Relaxed structures: SeO2

In SeO2, one Se atom in 8 was replaced by S, In or Sb. All runs used one cell of 24 atoms, in which the atoms and the lattice relaxed.

SeO2 (P212121), relaxed in rVV10 (our DFT code):
{"group": "P2_12_12_1", "cell": {"a": 4.332, "b": 5.182, "c": 7.981}, "sites": [["O", "4a", 0.1883, 0.1946, 0.2088], ["O", "4a", 0.2309, 0.6366, 0.0345], ["Se", "4a", 0.1656, 0.0683, 0.3994]]}

SeO2 (P212121), relaxed in r2SCAN+D3(BJ) (our DFT code):
{"group": "P2_12_12_1", "cell": {"a": 4.302, "b": 5.056, "c": 8.037}, "sites": [["O", "4a", 0.1941, 0.1985, 0.2179], ["O", "4a", 0.221, 0.6405, 0.0339], ["Se", "4a", 0.1699, 0.071, 0.4024]]}

S substituting for Se in SeO2 (P212121), 1 in 8, relaxed in HSE06+D3 (VASP):
24
Lattice="-4.3216 5.2487 -0.0309 -4.3223 -5.2492 -0.0258 4.374 -0.0037 8.0465" pbc="T T T"
O -3.353 -1.909 0.196
O -3.334 3.43 0.319
Se -5.021 2.997 0.743
Se -5.022 -2.177 0.754
O -3.48 1.063 1.712
O -3.551 -4.146 1.882
O -0.911 -1.661 2.248
O -5.052 -1.508 2.22
Se -3.576 0.413 3.185
S 0.651 0.609 3.259
O -5.244 0.733 3.703
O -0.842 0.835 3.72
O -3.131 -3.401 4.211
O -3.094 1.85 4.239
Se -1.433 -3.092 4.745
Se -1.471 2.285 4.795
O 1.486 -1.149 5.739
O -2.928 -1.085 5.777
O -1.385 -3.73 6.226
O -1.344 1.584 6.238
Se 1.544 -0.485 7.215
Se -2.814 -0.433 7.248
O -1.128 -0.771 7.733
O 3.194 -0.8 7.773

S substituting for Se in SeO2 (P212121), 1 in 8, relaxed in rVV10 (our DFT code):
24
Lattice="-4.3289 5.1889 -0.0311 -4.3358 -5.1946 -0.0271 4.3862 -0.0001 7.9946" pbc="T T T"
O -3.348 -1.942 0.185
O -3.328 3.34 0.322
Se -5.067 -2.222 0.759
Se -5.066 2.895 0.775
O -3.469 0.996 1.622
O -3.52 -4.168 1.781
O -0.946 -1.69 2.317
O -5.091 -1.559 2.275
Se -3.547 0.341 3.145
S 0.667 0.521 3.199
O -5.256 0.649 3.692
O -0.843 0.751 3.661
O -3.148 -3.335 4.205
O -3.114 1.888 4.216
Se -1.41 -3.006 4.744
Se -1.458 2.359 4.796
O 1.475 -1.057 5.619
O -2.972 -1.017 5.653
O -1.356 -3.632 6.281
O -1.31 1.628 6.268
Se -2.859 -0.367 7.172
Se 1.525 -0.398 7.153
O -1.12 -0.705 7.668
O 3.213 -0.721 7.733

S substituting for Se in SeO2 (P212121), 1 in 8, relaxed in r2SCAN+D3(BJ) (our DFT code):
24
Lattice="-4.2944 5.0509 -0.0313 -4.3055 -5.0599 -0.0259 4.3521 0.0006 8.0648" pbc="T T T"
O -3.375 -1.875 0.19
O -3.357 3.26 0.303
Se -5.056 -2.163 0.748
Se -5.055 2.838 0.75
O -3.411 0.981 1.715
O -3.459 -4.041 1.873
O -5.093 -1.51 2.226
O -0.957 -1.607 2.256
Se -3.499 0.338 3.197
S 0.71 0.528 3.267
O -5.175 0.659 3.726
O -0.796 0.759 3.723
O -3.078 -3.253 4.233
O -3.039 1.81 4.248
Se -1.368 -2.929 4.762
Se -1.41 2.257 4.808
O 1.408 -1.046 5.746
O -2.973 -1.01 5.777
O -1.311 -3.548 6.256
O -1.274 1.555 6.255
Se 1.473 -0.404 7.237
Se -2.861 -0.371 7.26
O -1.165 -0.712 7.752
O 3.135 -0.73 7.788

In substituting for Se in SeO2 (P212121), 1 in 8, spin-polarized, relaxed in HSE06+D3 (VASP):
24
Lattice="-4.4399 5.5572 0.3143 -4.1341 -5.3038 0.1516 3.8626 -0.0002 7.5741" pbc="T T T"
O -3.038 -1.914 0.206
O -3.22 3.737 0.596
Se -4.47 -2.466 1.137
Se -4.795 3.523 1.095
O -3.672 -3.824 1.653
O -3.865 1.131 1.799
O -0.358 -1.325 2.293
O -4.307 -1.5 2.604
Se -4.335 0.337 3.126
In 0.502 0.304 3.334
O -5.96 0.503 3.39
O -1.567 0.715 3.743
O -3.841 1.738 4.42
Se -2.127 2.047 4.607
O -3.426 -3.285 4.68
Se -2.039 -2.461 5.13
O 0.97 -0.85 5.321
O -3.095 -0.993 5.714
O -1.948 1.582 6.218
O -1.571 -3.291 6.448
Se 1.158 -0.371 6.895
Se -2.797 -0.01 7.118
O 2.872 -0.699 7.209
O -1.301 -0.449 7.579

In substituting for Se in SeO2 (P212121), 1 in 8, spin-polarized, relaxed in rVV10 (our DFT code):
24
Lattice="-4.4666 5.5049 0.2629 -4.1942 -5.2826 0.1116 3.9858 0.0076 7.6152" pbc="T T T"
O -3.013 -1.956 0.246
O -3.186 3.664 0.665
Se -4.563 -2.614 1.027
Se -4.798 3.34 1.102
O -3.73 -4.051 1.488
O -3.822 1.145 1.771
O -0.444 -1.457 2.396
O -4.823 -1.727 2.456
Se -4.278 0.439 3.222
In 0.582 0.225 3.335
O -5.936 0.835 3.443
O -1.496 0.692 3.798
O -3.445 -3.123 4.442
O -3.749 1.879 4.432
Se -1.956 2.147 4.623
Se -1.998 -2.421 5.032
O 1.066 -0.897 5.264
O -3.163 -0.922 5.682
O -1.799 1.73 6.298
O -1.648 -3.397 6.352
Se 1.294 -0.354 6.879
Se -2.737 0.021 7.125
O 3.017 -0.699 7.17
O -1.202 -0.527 7.479

In substituting for Se in SeO2 (P212121), 1 in 8, spin-polarized, relaxed in r2SCAN+D3(BJ) (our DFT code):
24
Lattice="-4.4667 5.4226 0.2966 -4.0892 -5.1179 0.1156 3.9035 -0.0124 7.6112" pbc="T T T"
O -3.013 -1.881 0.202
O -3.239 3.657 0.622
Se -4.468 -2.543 1.071
Se -4.84 3.39 1.091
O -3.563 -3.855 1.587
O -3.795 1.163 1.831
O -0.393 -1.385 2.337
O -4.706 -1.577 2.418
Se -4.239 0.443 3.227
In 0.574 0.23 3.372
O -5.861 0.714 3.5
O -1.476 0.678 3.816
O -3.325 -2.982 4.398
O -3.727 1.783 4.442
Se -1.963 2.097 4.613
Se -1.972 -2.276 5.084
O 1.034 -0.825 5.336
O -3.165 -0.899 5.744
O -1.794 1.737 6.235
O -1.629 -3.28 6.331
Se 1.2 -0.326 6.92
Se -2.764 0.024 7.164
O 2.924 -0.638 7.271
O -1.251 -0.483 7.485

Sb substituting for Se in SeO2 (P212121), 1 in 8, spin-polarized, relaxed in HSE06+D3 (VASP):
24
Lattice="-4.3381 5.3229 0.1154 -4.1726 -5.1829 0.0754 4.0824 -0.0362 8.067" pbc="T T T"
O -3.204 3.465 0.234
O -3.051 -1.797 0.504
Se -4.769 3.327 0.894
Se -4.576 -2.602 1.053
O -3.525 -3.9 1.681
O -3.688 1.08 1.84
O -0.269 -1.3 2.303
O -4.996 -1.81 2.404
Se -4.034 0.389 3.264
Sb 0.713 0.362 3.326
O -5.676 0.854 3.574
O -1.226 0.659 3.862
O -3.473 1.743 4.431
O -3.305 -3.155 4.551
Se -1.782 2.031 4.809
Se -1.815 -2.523 5.184
O -2.852 -1.097 5.85
O 1.167 -1.049 5.965
O -1.668 1.467 6.359
O -1.516 -3.452 6.46
Se -2.629 -0.249 7.346
Se 1.278 -0.421 7.453
O 3.05 -0.657 7.854
O -1.128 -0.627 7.852

Sb substituting for Se in SeO2 (P212121), 1 in 8, spin-polarized, relaxed in rVV10 (our DFT code):
24
Lattice="-4.3318 5.2454 0.0937 -4.2755 -5.1987 0.0755 4.146 -0.0082 7.9285" pbc="T T T"
O -3.236 3.371 0.292
O -3.153 -1.905 0.366
Se -4.872 3.115 0.841
Se -4.742 -2.656 1.042
O -3.644 -4.047 1.577
O -3.588 1.015 1.711
O -0.546 -1.433 2.32
O -5.043 -1.842 2.462
Se -3.917 0.338 3.201
Sb 0.744 0.23 3.299
O -5.598 0.809 3.54
O -1.197 0.628 3.86
O -3.416 1.828 4.367
O -3.321 -3.194 4.454
Se -1.68 2.12 4.779
Se -1.752 -2.584 5.041
O -2.893 -1.038 5.69
O 1.078 -0.983 5.66
O -1.47 -3.484 6.395
O -1.591 1.598 6.39
Se 1.247 -0.385 7.23
Se -2.727 -0.213 7.237
O 3.042 -0.681 7.579
O -1.204 -0.589 7.822

Sb substituting for Se in SeO2 (P212121), 1 in 8, spin-polarized, relaxed in r2SCAN+D3(BJ) (our DFT code):
24
Lattice="-4.3038 5.1405 0.101 -4.1687 -5.0294 0.0804 4.0715 -0.038 8.0081" pbc="T T T"
O -3.214 3.312 0.248
O -3.098 -1.8 0.431
Se -4.804 3.113 0.854
Se -4.621 -2.597 1.051
O -3.504 -3.866 1.664
O -3.543 1.006 1.812
O -0.427 -1.346 2.29
O -5.012 -1.788 2.406
Se -3.922 0.332 3.246
Sb 0.747 0.26 3.324
O -5.568 0.823 3.519
O -1.171 0.604 3.889
O -3.398 1.738 4.413
O -3.244 -3.056 4.481
Se -1.699 2.035 4.793
Se -1.748 -2.42 5.122
O -2.869 -1.02 5.81
O 1.076 -0.984 5.849
O -1.444 -3.364 6.394
O -1.587 1.526 6.366
Se -2.673 -0.198 7.326
Se 1.226 -0.379 7.36
O 2.998 -0.659 7.735
O -1.178 -0.568 7.87
